Relaxed structures: CaZnO2

In CaZnO2, one Zn atom in 9 was replaced by Ga or Ag. All runs used one cell of 36 atoms, in which the atoms and the lattice relaxed.

CaZnO2 (P3121), relaxed in r2SCAN:
{"group": "P3_121", "cell": {"a": 5.466, "c": 6.373}, "sites": [["Ca", "3b", 0, 0.645, "1/6"], ["O", "6c", 0.0662, 0.3994, 0.9001], ["Zn", "3a", 0, 0.6052, "2/3"]]}

CaZnO2 (P3121), relaxed in r2SCAN+D4:
{"group": "P3_121", "cell": {"a": 5.454, "c": 6.352}, "sites": [["Ca", "3a", 0, 0.6452, "2/3"], ["O", "6c", 0.0658, 0.399, 0.4002], ["Zn", "3b", 0, 0.6055, "1/6"]]}

CaZnO2 (P3121), relaxed in B3LYP:
{"group": "P3_121", "cell": {"a": 5.514, "c": 6.472}, "sites": [["Ca", "3a", 0, 0.6437, "2/3"], ["O", "6c", 0.0635, 0.3988, 0.4016], ["Zn", "3b", 0, 0.6054, "1/6"]]}

Ga substituting for Zn in CaZnO2 (P3121), 1 in 9, relaxed in r2SCAN:
36
Lattice="2.771 4.6676 -6.3782 2.7786 -4.6636 -6.3725 -5.5399 0.0083 -6.3712" pbc="T T T"
Zn -1.019 -1.735 -15.793
Ca -0.885 1.734 -15.056
O -1.452 -3.05 -14.367
O 1.311 1.544 -14.255
Ga 2.273 0.025 -13.822
O 1.311 -1.499 -13.381
O -1.439 3.055 -13.2
Ca -0.897 -1.743 -12.541
O 3.407 0.242 -12.336
O -2.081 0.175 -12.243
Zn -1.013 1.694 -11.805
O -2.132 -2.958 -10.873
O 0.638 1.989 -10.875
Ca -0.819 4.495 -10.764
Ca 1.943 0.123 -10.561
Ca -3.579 0.075 -10.545
O 0.63 -1.742 -10.417
O -2.152 2.676 -10.353
Zn -1.034 -1.918 -9.471
Zn 1.729 2.916 -9.398
O 3.485 -0.205 -8.955
O -2.056 -0.374 -8.921
O 0.621 4.483 -8.941
Ca 1.929 -2.909 -8.769
Ca -0.916 1.601 -8.657
O 1.289 1.636 -7.943
Zn -3.335 -0.004 -7.447
Zn 2.226 -0.003 -7.414
O 1.28 -1.647 -6.969
Ca -0.887 -1.587 -6.204
Ca 1.914 2.942 -6.137
O -2.045 0.369 -5.967
Zn 1.721 -2.832 -5.45
Zn -1.039 1.919 -5.45
O 0.61 1.893 -4.491
O 0.636 -1.822 -3.992

Ga substituting for Zn in CaZnO2 (P3121), 1 in 9, relaxed in PBEsol:
36
Lattice="2.7624 4.658 -6.3569 2.7651 -4.6509 -6.351 -5.5168 0.0056 -6.3494" pbc="T T T"
Zn -1.012 -1.738 -15.73
Ca -0.888 1.729 -15.01
O -1.462 -3.034 -14.295
O 1.294 1.549 -14.205
Ga 2.261 0.023 -13.776
O 1.293 -1.507 -13.337
O -1.447 3.045 -13.183
Ca -0.897 -1.729 -12.493
O 3.405 0.231 -12.288
O -2.069 0.178 -12.201
Zn -1.007 1.707 -11.774
O -2.121 -2.936 -10.838
O 0.647 1.949 -10.839
Ca -0.814 4.516 -10.714
Ca -3.563 0.059 -10.522
Ca 1.941 0.099 -10.534
O 0.635 -1.747 -10.376
O -2.13 2.705 -10.321
Zn -1.028 -1.897 -9.428
Zn 1.723 2.897 -9.363
O -2.043 -0.343 -8.905
O 3.473 -0.195 -8.931
O 0.631 4.476 -8.919
Ca 1.918 -2.904 -8.737
Ca -0.907 1.609 -8.646
O 1.27 1.638 -7.9
Zn -3.316 -0.002 -7.421
Zn 2.213 -0.001 -7.393
O 1.262 -1.642 -6.951
Ca -0.885 -1.597 -6.168
Ca 1.909 2.931 -6.11
O -2.031 0.339 -5.931
Zn 1.715 -2.826 -5.438
Zn -1.028 1.896 -5.438
O 0.619 1.874 -4.473
O 0.635 -1.811 -3.978

Ga substituting for Zn in CaZnO2 (P3121), 1 in 9, relaxed in r2SCAN+D4:
36
Lattice="2.7652 4.6522 -6.3567 2.7743 -4.6479 -6.35 -5.5298 0.0099 -6.3493" pbc="T T T"
Zn -1.013 -1.724 -15.729
Ca -0.88 1.731 -15.011
O -1.456 -3.04 -14.312
O 1.302 1.543 -14.197
Ga 2.265 0.026 -13.774
O 1.302 -1.497 -13.347
O -1.439 3.045 -13.161
Ca -0.893 -1.74 -12.491
O 3.399 0.238 -12.29
O -2.075 0.168 -12.198
Zn -1.005 1.684 -11.775
O -2.131 -2.952 -10.828
O 0.631 1.986 -10.827
Ca -0.82 4.476 -10.727
Ca -3.572 0.08 -10.508
Ca 1.938 0.127 -10.521
O 0.628 -1.731 -10.387
O -2.156 2.665 -10.327
Zn -1.026 -1.911 -9.43
Zn 1.732 2.914 -9.356
O -2.049 -0.37 -8.892
O 3.48 -0.2 -8.923
O 0.617 4.474 -8.913
Ca 1.927 -2.9 -8.748
Ca -0.906 1.596 -8.642
O 1.286 1.634 -7.908
Zn -3.327 -0.003 -7.421
Zn 2.221 -0.002 -7.387
O 1.272 -1.642 -6.953
Ca -0.882 -1.577 -6.174
Ca 1.915 2.936 -6.106
O -2.043 0.367 -5.942
Zn 1.724 -2.824 -5.439
Zn -1.033 1.916 -5.442
O 0.605 1.887 -4.472
O 0.633 -1.813 -3.985

Ag substituting for Zn in CaZnO2 (P3121), 1 in 9, spin-polarized, relaxed in r2SCAN:
36
Lattice="2.6824 4.794 -6.4193 2.6731 -4.8024 -6.4292 -5.3842 -0.0121 -6.4365" pbc="T T T"
Zn -1.16 -2.009 -16.099
Ca -0.887 1.843 -15.064
O -1.615 -3.223 -14.551
Ag 1.555 0 -13.872
O 1.348 -1.914 -13.287
O -1.582 3.196 -13.332
Ca -0.943 -1.868 -12.853
O -1.763 0.223 -12.476
O 3.414 0.396 -12.424
Zn -1.128 1.925 -11.857
O 0.682 1.921 -11.149
O -1.957 -2.884 -11.017
Ca -3.438 -0.04 -10.898
Ca -0.891 4.703 -10.678
Ca 1.966 0.077 -10.616
O -1.99 2.774 -10.275
O 0.839 -1.887 -10.208
Zn -0.984 -1.756 -9.677
Zn 1.586 2.891 -9.66
O -2.086 -0.319 -9.054
O 3.623 -0.251 -9.052
O 0.645 4.392 -8.974
Ca -0.922 1.599 -8.689
Ca 1.46 -3.176 -8.32
O 1.327 1.462 -8.285
O -1.264 -2.881 -8.077
Zn -3.351 -0.008 -7.527
Zn 2.334 -0.014 -7.546
O 1.375 -1.481 -6.714
Ca 1.488 3.134 -6.63
Ca -0.876 -1.602 -6.256
O -2.095 0.311 -5.95
Zn 1.66 -2.903 -5.306
Zn -1.06 1.782 -5.226
O 0.801 1.876 -4.83
O 0.684 -1.868 -3.912

Ag substituting for Zn in CaZnO2 (P3121), 1 in 9, spin-polarized, relaxed in PBEsol:
36
Lattice="2.6738 4.7673 -6.4006 2.6645 -4.7853 -6.4178 -5.3656 -0.017 -6.4208" pbc="T T T"
Zn -1.149 -2.006 -16.063
Ca -0.891 1.811 -15.013
O -1.608 -3.211 -14.515
Ag 1.561 -0.012 -13.844
O 1.335 -1.916 -13.264
O -1.582 3.166 -13.304
Ca -0.939 -1.858 -12.834
O -1.771 0.211 -12.442
O 3.403 0.37 -12.39
Zn -1.123 1.907 -11.824
O 0.687 1.897 -11.12
O -1.933 -2.881 -11.014
Ca -3.429 -0.054 -10.871
Ca 1.96 0.064 -10.598
Ca -0.87 4.684 -10.644
O 0.844 -1.887 -10.178
O -1.971 2.772 -10.246
Zn -0.983 -1.757 -9.66
Zn 1.585 2.875 -9.633
O -2.078 -0.314 -9.042
O 3.595 -0.254 -9.03
O 0.658 4.384 -8.956
Ca -0.924 1.591 -8.665
Ca 1.468 -3.159 -8.308
O 1.306 1.459 -8.251
O -1.279 -2.875 -8.058
Zn -3.339 -0.014 -7.508
Zn 2.307 -0.02 -7.526
O 1.351 -1.486 -6.702
Ca 1.49 3.111 -6.607
Ca -0.881 -1.613 -6.248
O -2.078 0.291 -5.934
Zn 1.658 -2.903 -5.294
Zn -1.054 1.769 -5.213
O 0.807 1.863 -4.817
O 0.696 -1.868 -3.891

Ag substituting for Zn in CaZnO2 (P3121), 1 in 9, spin-polarized, relaxed in r2SCAN+D4:
36
Lattice="2.6741 4.7836 -6.3964 2.6646 -4.7917 -6.4062 -5.3701 -0.0122 -6.4146" pbc="T T T"
Zn -1.162 -2.004 -16.046
Ca -0.884 1.842 -15.016
O -1.617 -3.215 -14.501
Ag 1.538 0.002 -13.818
O -1.589 3.189 -13.29
O 1.346 -1.912 -13.237
Ca -0.937 -1.871 -12.805
O -1.746 0.217 -12.435
O 3.401 0.394 -12.378
Zn -1.126 1.923 -11.821
O 0.68 1.919 -11.113
O -1.955 -2.877 -10.972
Ca -3.423 -0.04 -10.863
Ca 1.955 0.079 -10.578
Ca -0.899 4.692 -10.637
O 0.841 -1.883 -10.167
O -1.987 2.765 -10.241
Zn -0.979 -1.749 -9.64
Zn 1.579 2.889 -9.626
O -2.079 -0.315 -9.021
O 3.62 -0.245 -9.028
O 0.632 4.38 -8.937
Ca -0.918 1.595 -8.659
Ca 1.453 -3.173 -8.288
O 1.325 1.452 -8.259
O -1.264 -2.871 -8.044
Zn -3.348 -0.009 -7.502
Zn 2.335 -0.017 -7.522
O 1.373 -1.477 -6.692
Ca 1.475 3.127 -6.61
Ca -0.871 -1.589 -6.233
O -2.097 0.31 -5.926
Zn 1.653 -2.898 -5.286
Zn -1.057 1.772 -5.203
O 0.801 1.865 -4.817
O 0.681 -1.853 -3.9

Ag substituting for Zn in CaZnO2 (P3121), 1 in 9, spin-polarized, relaxed in B3LYP:
36
Lattice="2.7228 4.852 -6.5269 2.7131 -4.836 -6.5188 -5.4526 -0.0002 -6.5301" pbc="T T T"
Zn -1.139 -1.973 -16.331
Ca -0.961 1.842 -15.235
O -1.594 -3.247 -14.785
Ag 1.669 0.009 -14.126
O 1.292 -1.884 -13.503
O -1.539 3.26 -13.505
Ca -1.016 -1.8 -13.1
O -1.885 0.284 -12.636
O 3.47 0.372 -12.553
Zn -1.123 1.948 -11.996
O -1.937 -2.897 -11.275
O 0.718 1.934 -11.308
Ca -3.508 -0.004 -10.993
Ca -0.844 4.791 -10.906
Ca 1.996 0.063 -10.781
O 0.84 -1.892 -10.363
O -1.989 2.874 -10.42
Zn -1.024 -1.794 -9.843
Zn 1.629 2.944 -9.81
O -2.064 -0.273 -9.216
O 0.694 4.511 -9.183
O 3.592 -0.269 -9.131
Ca -0.926 1.661 -8.809
Ca 1.557 -3.165 -8.517
O 1.332 1.57 -8.348
O -1.359 -2.932 -8.224
Zn -3.326 0.005 -7.64
Zn 2.259 0.015 -7.624
O 1.352 -1.54 -6.85
Ca 1.604 3.175 -6.655
Ca -0.903 -1.671 -6.383
O -2.039 0.279 -6.05
Zn 1.686 -2.931 -5.379
Zn -1.076 1.84 -5.345
O 0.805 1.925 -4.887
O 0.733 -1.907 -3.923
